Relaxed structures: ZrFeZn4

One point defect at a time was put into ZrFeZn4: Zn-on-Fe antisite; Zr vacancy. The perfect cell has 24 atoms. Its lattice was held, and the atoms relaxed.

ZrFeZn4 (F-43m), relaxed in r2SCAN (VASP):
{"group": "F-43m", "cell": {"a": 6.979}, "sites": [["Fe", "4c", 0.25, 0.25, 0.25], ["Zn", "16e", 0.1243, 0.1243, 0.6243], ["Zr", "4a", 0, 0, 0]]}

ZrFeZn4 (F-43m), relaxed in PBEsol (GPAW):
{"group": "F-43m", "cell": {"a": 6.935}, "sites": [["Fe", "4c", 0.25, 0.25, 0.25], ["Zn", "16e", 0.1243, 0.1243, 0.6243], ["Zr", "4a", 0, 0, 0]]}

ZrFeZn4 (F-43m), relaxed in TM (VASP):
{"group": "F-43m", "cell": {"a": 6.943}, "sites": [["Fe", "4c", 0.25, 0.25, 0.25], ["Zn", "16e", 0.1237, 0.1237, 0.6237], ["Zr", "4a", 0, 0, 0]]}

A neutral Zr vacancy in ZrFeZn4 (F-43m), 24-atom cell, spin-polarized, relaxed in r2SCAN (VASP):
{"group": "P-43m", "cell": {"a": 6.979}, "sites": [["Fe", "4e", 0.2511, 0.2511, 0.2511], ["Zn", "4e", 0.3747, 0.3747, 0.6253], ["Zn", "12i", 0.1218, 0.1218, 0.629], ["Zr", "3c", 0, 0.5, 0.5]]}

A neutral Zr vacancy in ZrFeZn4 (F-43m), 24-atom cell, spin-polarized, relaxed in PBEsol (GPAW):
{"group": "P-43m", "cell": {"a": 6.935}, "sites": [["Fe", "4e", 0.26, 0.26, 0.26], ["Zn", "4e", 0.3748, 0.3748, 0.6252], ["Zn", "12i", 0.1213, 0.1213, 0.6296], ["Zr", "3c", 0, 0.5, 0.5]]}
